Orthorhombic Mg2Pb3Se3TeS from first principles

This crystal was built from Mg2Pb3Se3Te2 (Imm2; itself made from PbSe by substitution) by replacing 50% of the Te by S in an ordered pattern.

Method
Structure relaxed by r2SCAN in the program VASP. Also run on that structure: the hybrid HSE06 (VASP). Relaxed separately: PBEsol (VASP).

Computing times, on virtual CPUs of a shared Intel Xeon server
Method | k-points | One run
r2SCAN (VASP) | 6×6×6 | not given
PBEsol (VASP) | 6×6×6 | not given
SCAN+rVV10 (VASP) | 6×6×6 | not given
TASK (GPAW) | 6×6×6 | 22 min on 6 CPUs
r2SCAN0 (VASP) | 3×3×3 | not given
HSE06 (VASP) | 3×3×3 | not given
One run is the wall time to compute the 10-atom cell from scratch, at fixed geometry with those k-points, plus any analysis of its bands, orbitals and charges, which differs between methods.

A machine-learned potential finds that this structure, once disturbed, distorts and gains at least 18 meV per atom. Spin-orbit coupling is left out of the properties listed below, though the crystal holds Pb and Te. The formation energy's elemental references include the S8 molecule. Optical values are for the mean permittivity over polarisations, from direct transitions, broadened by 0.1 eV or more, and lack excitons, local fields and phonons. They have a k-mesh of their own (8×8×8), which can leave them a few per cent off. For HSE06 they come from the transitions of r2SCAN, all moved by the difference between the direct gaps, which can jump by a few tenths of an eV where that gap changes its k-point or its bands. The onset of absorption is not the band gap. In tests on known crystals, it was typically 23% too low in PBEsol and 8% too low in r2SCAN, but 9% too high with the hybrid HSE06.

Structure
Orthorhombic, Imm2 (No. 44), with a = 4.131 Å, b = 6.127 Å, c = 21.191 Å
Mg 2a (0, 0, 0.9981), 2a (0, 0, 0.8121)
Se 2b (1/2, 0, 0.0795), 2b (1/2, 0, 0.2998), 2b (0, 1/2, 0.4027)
S 2b (1/2, 0, 0.4988)
Te 2b (0, 1/2, 0.2160)
Pb 2a (0, 0, 0.5919), 2a (0, 0, 0.1987), 2a (0, 0, 0.4025)

Properties
Property | Method and value
Band gap (eV) | r2SCAN gives 1.06, HSE06 gives 1.20, PBEsol gives 0.66
Formation energy (eV/atom) | r2SCAN gives −0.858, PBEsol gives −0.712
Volume per atom (Å³) | r2SCAN gives 26.82, PBEsol gives 26.01
Onset of strong absorption (10 per μm), in eV | r2SCAN gives 1.97, HSE06 gives 2.10, PBEsol gives 1.58

In r2SCAN the gap is direct; the valence edge is mainly Te p. TASK in the program GPAW disagrees on the band gap, giving 1.64 eV.

Stability
At 0 K, the machine-learned potential PET-OMat-S finds it unstable, with imaginary vibration at the zone centre (down to 157i cm⁻¹).